Relaxed structures: Sn3Si5

In Sn3Si5, every Sn atom was replaced by C, Ge or Pb. Each began in the structure of Sn3Si5, and the atoms and the lattice relaxed within its symmetry.

C3Si5 (Amm2), relaxed in PBEsol:
{"group": "Amm2", "cell": {"a": 2.828, "b": 7.002, "c": 9.878}, "sites": [["C", "2a", 0, 0, 0.2589], ["C", "2a", 0, 0, 0.7325], ["C", "2b", 0.5, 0, 0.6447], ["Si", "2b", 0.5, 0, 0.1422], ["Si", "4d", 0, 0.2481, 0.3347], ["Si", "4e", 0.5, 0.2197, 0.5262]]}

Ge3Si5 (Amm2), relaxed in PBEsol:
{"group": "Amm2", "cell": {"a": 3.899, "b": 7.802, "c": 11.024}, "sites": [["Ge", "2a", 0, 0, 0.2499], ["Ge", "2a", 0, 0, 0.753], ["Ge", "2b", 0.5, 0, 0.6221], ["Si", "2b", 0.5, 0, 0.1224], ["Si", "4d", 0, 0.2499, 0.3776], ["Si", "4e", 0.5, 0.2471, 0.9987]]}

Pb3Si5 (Amm2), held on the lattice of Sn3Si5, relaxed in PBEsol:
{"group": "Amm2", "cell": {"a": 4.084, "b": 8.294, "c": 11.759}, "sites": [["Pb", "2a", 0, 0, 0.2543], ["Pb", "2a", 0, 0, 0.764], ["Pb", "2b", 0.5, 0, 0.5973], ["Si", "2b", 0.5, 0, 0.1133], ["Si", "4d", 0, 0.2483, 0.8926], ["Si", "4e", 0.5, 0.2246, 0.9929]]}
